Crystal record: InSbCl6 (C2/m)

InSbCl6 was derived from InSbF6 (C2/m) by replacing F by Cl.

Structure relaxed by r2SCAN in the program VASP. Also run on that structure: the hybrid HSE06 (VASP). Relaxed separately: PBEsol (VASP) and the machine-learned potential PET-MAD-S 1.6.

Computing times, on virtual CPUs of a shared Intel Xeon server
Method | k-points | One run
r2SCAN (VASP) | 5×5×5 | not given
r2SCAN (GPAW) | 5×5×5 | 6.7 min on 8 CPUs
PBEsol (VASP) | 5×5×5 | not given
r2SCAN+D3(BJ) (VASP) | 5×5×5 | not given
TASK (VASP) | 5×5×5 | not given
DD-PBE0 (VASP) | 3×3×3 | not given
HSE06 (VASP) | 6×6×6 | not given
PET-MAD-S 1.6 | n/a | under 1 s on 1 CPU
One run is the wall time to compute the 8-atom cell from scratch, at fixed geometry with those k-points, plus any analysis of its bands, orbitals and charges, which differs between methods. HSE06 (VASP) takes its exact exchange from every second k-point along each axis. One run of DD-PBE0 (VASP) leaves out the run for its permittivity.

A machine-learned potential finds that this structure, once disturbed, distorts and gains at least 27 meV per atom. Spin-orbit coupling is left out of the properties listed below, though the crystal holds Sb.

Property | r2SCAN | HSE06 | PBEsol | PET-MAD-S 1.6
Band gap (eV) | 1.80 | 2.28 | 1.43 | n/a
Formation energy (eV/atom) | −1.075 | n/a | −0.941 | −1.091
Volume per atom (Å³) | 29.39 | n/a | 29.03 | 29.42
Harmonic-mean hole mass (m_e) | 1.07 | n/a | 1.06 | n/a
Highest TO phonon at Γ (cm⁻¹) | n/a | n/a | n/a | 304

In r2SCAN the gap is indirect; the valence edge is mainly Cl p and Sb s; the conduction edge is mainly In s, Cl p and Sb p.

At 0 K, local-orbital PBEsol in the program SIESTA finds it unstable, with imaginary vibration at the zone centre (down to 61i cm⁻¹).

Monoclinic, C2/m (No. 12), with a = 11.719 Å, b = 7.262 Å, c = 6.707 Å, β = 124.5°
Cl 4i (0.2435, 0, 0.090), 8j (0.0767, 0.245, 0.319)
In 2a (0, 0, 0)
Sb 2d (0, 1/2, 1/2)

In has 6 Cl at 2.53 to 2.56 Å; Sb has 6 Cl at 2.63 to 2.69 Å.